Relaxed structures: Pb4SSeTe2

One point defect at a time was put into Pb4SSeTe2: S-on-Se antisite; Pb vacancy (next to 1 S). The perfect cell has 32 atoms. Its lattice was held, and the atoms relaxed.

Pb4SSeTe2 (Pm), relaxed in r2SCAN (VASP):
{"group": "Pm", "cell": {"a": 7.572, "b": 4.364, "c": 8.125, "beta": 90.05}, "sites": [["Pb", "1a", 0.2434, 0, 0.4744], ["Pb", "1a", 0.2655, 0, 0.9665], ["Pb", "1b", 0.7274, 0.5, 0.98], ["Pb", "1b", 0.7638, 0.5, 0.4848], ["S", "1b", 0.4171, 0.5, 0.7979], ["Se", "1b", 0.0843, 0.5, 0.2894], ["Te", "1a", 0.585, 0, 0.2536], ["Te", "1a", 0.9135, 0, 0.7535]]}

Pb4SSeTe2 (Pm), relaxed in PBEsol (Quantum ESPRESSO):
{"group": "Pm", "cell": {"a": 7.462, "b": 4.299, "c": 7.921, "beta": 90.06}, "sites": [["Pb", "1a", 0.7302, 0, 0.9671], ["Pb", "1a", 0.7608, 0, 0.4752], ["Pb", "1b", 0.2421, 0.5, 0.4936], ["Pb", "1b", 0.2684, 0.5, 0.9875], ["S", "1b", 0.5779, 0.5, 0.7892], ["Se", "1b", 0.9208, 0.5, 0.2815], ["Te", "1a", 0.0843, 0, 0.7529], ["Te", "1a", 0.4155, 0, 0.253]]}

A neutral S-on-Se antisite in Pb4SSeTe2 (Pm), 32-atom cell, relaxed in r2SCAN (VASP):
32
Lattice="-7.5755 0 8.1286 7.5688 0 8.1216 7.5721 8.7277 -0.0035" pbc="T T T"
S 4.423 6.563 1.628
Te 8.231 8.723 2.008
Pb 1.768 2.182 4.199
Pb 1.788 6.548 4.186
Pb 9.36 6.544 4.182
Pb 5.749 4.307 4.286
Pb 5.72 8.717 4.268
S 6.912 2.182 5.668
Se -0.659 2.182 5.774
Se 6.935 6.528 5.771
Te -4.441 0.006 6.074
Te 3.143 0.006 6.068
Te 3.143 4.358 6.068
Pb -5.504 2.182 8.307
Pb 2.082 2.182 8.304
Pb 2.065 6.544 8.276
Pb 9.637 6.548 8.273
Pb -2.009 4.371 8.394
Pb 5.57 4.366 8.389
Pb 5.563 8.721 8.39
Pb 13.142 8.726 8.386
S -3.16 2.182 9.765
S 4.429 2.182 9.768
S 4.419 6.529 9.753
Te 0.649 4.366 10.13
Te 8.228 4.369 10.133
Te 8.221 8.726 10.126
Pb 1.695 2.182 12.348
Pb -1.827 0.057 12.414
Pb 5.716 4.375 12.393
Se 6.932 6.564 13.897
Te 3.128 4.358 14.195

A neutral S-on-Se antisite in Pb4SSeTe2 (Pm), 32-atom cell, relaxed in PBEsol (Quantum ESPRESSO):
32
Lattice="-7.4581 0 7.9171 7.4668 0 7.9247 7.4624 8.5985 0.0038" pbc="T T T"
S 4.33 6.469 1.654
Te 8.1 8.594 1.97
Pb 1.772 2.15 4.042
Pb 9.269 6.448 4.023
Pb 5.661 8.585 4.146
Pb 5.691 4.241 4.173
S 6.84 2.15 5.591
Se -0.625 2.15 5.686
Se 6.87 6.433 5.689
Te -4.366 0.006 5.923
Te 3.104 0.006 5.925
Te 3.104 4.293 5.925
Pb 2.013 6.445 8.018
Pb 9.475 6.452 8.021
Pb -5.427 2.15 8.053
Pb 2.036 2.15 8.054
Pb -1.991 4.312 8.167
Pb 5.475 4.302 8.17
Pb 5.471 8.586 8.171
Pb 12.938 8.596 8.174
S -3.122 2.15 9.581
S 4.353 2.15 9.588
S 4.334 6.429 9.575
Te 0.636 4.302 9.883
Te 8.104 4.304 9.891
Te 8.098 8.596 9.887
Pb 9.273 6.45 11.944
Pb 1.712 2.15 11.997
Pb -1.767 0.058 12.09
Pb 5.666 4.312 12.067
Se 6.874 6.465 13.61
Te 3.101 4.294 13.848

A neutral Pb vacancy (next to 1 S) in Pb4SSeTe2 (Pm), 32-atom cell, relaxed in r2SCAN (VASP) (doubtful: the result may have an error that comes from the set-up or the analysis):
31
Lattice="-7.5755 0 8.1286 7.5688 0 8.1216 7.5721 8.7277 -0.0035" pbc="T T T"
S 4.399 6.586 1.574
Te 0.648 0.002 2.013
Pb -1.866 0.054 4.206
Pb 9.298 6.55 4.186
Pb 1.732 2.182 4.35
Pb 5.79 4.348 4.311
Se 7.031 2.182 5.73
Se -0.725 2.182 5.782
Se 6.957 6.543 5.8
Te -4.421 0.016 6.05
Te 3.141 0.018 6.094
Te 3.141 4.346 6.094
Pb -5.515 2.182 8.213
Pb 9.615 6.615 8.247
Pb -1.981 4.383 8.338
Pb 2.043 6.476 8.25
Pb 5.591 8.708 8.334
Pb 5.415 0.162 8.513
Pb 5.415 4.202 8.513
S -3.151 2.182 9.648
S 4.395 6.505 9.699
Te 8.217 4.362 10.134
Te 8.235 8.712 10.147
Te 0.663 4.379 10.15
S 4.517 2.182 10.252
Pb 1.98 2.182 11.928
Pb 5.703 4.31 12.327
Pb 9.295 6.541 12.311
Pb -1.786 0.016 12.439
Se 6.953 6.549 13.925
Te 3.148 4.348 14.171

A neutral Pb vacancy (next to 1 S) in Pb4SSeTe2 (Pm), 32-atom cell, relaxed in PBEsol (Quantum ESPRESSO) (doubtful: the result may have an error that comes from the set-up or the analysis):
31
Lattice="-7.4581 0 7.9171 7.4668 0 7.9247 7.4624 8.5985 0.0038" pbc="T T T"
S 4.323 6.485 1.596
Te 8.101 8.593 1.965
Pb 9.196 6.45 4.044
Pb -1.854 0.026 4.056
Pb 1.672 2.15 4.198
Pb 5.733 4.274 4.198
Se -0.759 2.15 5.662
Se 6.941 2.15 5.706
Se 6.878 6.454 5.722
Te -4.364 0.014 5.909
Te 3.102 0.028 5.929
Te 3.102 4.271 5.929
Pb -5.439 2.15 8
Pb 1.998 6.374 8.001
Pb 9.46 6.524 8.004
Pb -1.955 4.315 8.121
Pb 5.507 8.583 8.125
Pb 5.357 0.142 8.242
Pb 5.357 4.157 8.242
S -3.099 2.15 9.493
S 4.328 6.413 9.517
Te 0.669 0.011 9.884
Te 0.669 4.289 9.884
Te 8.105 4.305 9.886
S 4.485 2.15 10.014
Pb 2.024 2.15 11.636
Pb 5.613 4.273 11.981
Pb 9.2 6.448 11.965
Pb -1.725 0.026 12.115
Se 6.883 6.444 13.643
Te 3.102 4.286 13.834
